Magnetic moments of Cd2MnGeO5 (P4/nmm)

The starting structure is that of Cd3SiO5 (P4/nmm), with the Cd on one of its sites replaced by Mn, and Si replaced by Ge.

VASP relaxed the atoms and the lattice in PBE+U, with PBE PAW potentials (O, Mn_pv, Ge_d, Cd), a 520 eV cutoff, Gaussian smearing of 0.05 eV, U = 3.9 eV on Mn d and 3×3×5 k-points along the computed cell's own vectors. r2SCAN was run once at that geometry, with no U, from the same starting spins. The spins are collinear and spin–orbit coupling is left out, so no moment has an orbital part. An atom's moment is the part within a sphere round it, so the atoms' moments needn't add up to the cell's. In a test, such moments on V to Ni lay typically 0.2 to 0.4 μB from measured ordered moments. In a test, a search of spin orders like the one below ended with antiparallel spins for three in four known antiferromagnets, and with parallel ones for seven in eight ferromagnets.

Computing times, on virtual CPUs of a shared server
Method | k-points | Work | Runs | Total CPU time
PBE+U (VASP) | 3×3×5 | 1 cell of 18 atoms, relaxed | 4 | 23 min
r2SCAN (VASP) | 3×3×5 | 1 cell of 18 atoms, fixed geometry | 1 | 12 min
A total includes any relaxation, mostly from another method's geometry, and further runs for band edges, spin states, other properties or references, whose cells and meshes can differ.

The PBE+U formation energy is against the pure elements, each relaxed by the same method but with no U on Mn. It includes the fitted corrections of Wang et al. (2021) that the Materials Project uses: −0.687 eV for each O and −1.668 eV for each Mn. In a test on known compounds, such values lay typically 0.05 eV per atom from measured enthalpies, and over 0.18 in one case of ten. It doesn't show whether the crystal is stable against other compounds.

The crystal is tetragonal (P4/nmm). Its 18-atom cell in extended XYZ format, in Å:
18
Lattice="6.9393 0 0 0 6.9393 0 0 0 5.1412" pbc="T T T"
O 0 3.47 1.809
O 3.47 0 3.333
O 2.048 3.47 4.08
O 4.892 3.47 4.08
O 0 1.422 4.08
O 0 5.517 4.08
O 3.47 2.048 1.062
O 1.422 0 1.062
O 3.47 4.892 1.062
O 5.517 0 1.062
Mn 0 3.47 4.905
Mn 3.47 0 0.236
Ge 0 0 0
Ge 3.47 3.47 0
Cd 1.735 1.735 2.571
Cd 1.735 5.205 2.571
Cd 5.205 1.735 2.571
Cd 5.205 5.205 2.571

Spin moments in μB, in the same order of atoms:
PBE+U: 0.02 −0.02 0.01 0.01 0.01 0.01 −0.01 −0.01 −0.01 −0.01 4.60 −4.60 0.00 0.00 0.00 0.00 0.00 0.00
r2SCAN: 0.05 −0.05 0.02 0.02 0.02 0.02 −0.02 −0.02 −0.02 −0.02 4.50 −4.50 0.00 0.00 0.00 0.00 0.00 0.00

Net spin moment of the 18-atom cell: PBE+U gives 0.00 μB, r2SCAN gives 0.00 μB
Formation energy: PBE+U gives −1.795 eV/atom
Volume: PBE+U gives 13.75 Å³ per atom

In PBE+U the state given has antiparallel spins that cancel, and a gap at the computed k-points. Its spins started with sizes of 5 μB on Mn. The crystal was first relaxed from a start with parallel spins, and one other pattern of signs was then tried at that geometry. That lay 1 meV per atom of Mn below the first state, so it was relaxed in its turn and is the one given. The first had parallel spins, with a net moment of 10.00 μB for this cell. So small a difference leaves the true order open. The relaxation kept the symmetry of the atoms and their starting spins. Any distortions of under 0.02 Å were then averaged out.